Relaxed structures: Ga6SbPTe4

In Ga6SbPTe4, every Te atom was replaced by S or Se. Each began in the structure of Ga6SbPTe4, and the atoms and the lattice relaxed within its symmetry.

Ga6SbPSe4 (C2/m), held on the lattice of Ga6SbPTe4, relaxed in PBE (VASP):
{"group": "C2/m", "cell": {"a": 13.674, "b": 4.052, "c": 11.483, "beta": 114.49}, "sites": [["Ga", "4i", 0.0201, 0, 0.2763], ["Ga", "4i", 0.1331, 0.5, 0.5761], ["Ga", "4i", 0.1732, 0.5, 0.1247], ["P", "2c", 0, 0, 0.5], ["Sb", "2a", 0, 0, 0], ["Se", "4i", 0.1615, 0.5, 0.3467], ["Se", "4i", 0.188, 0.5, 0.8241]]}
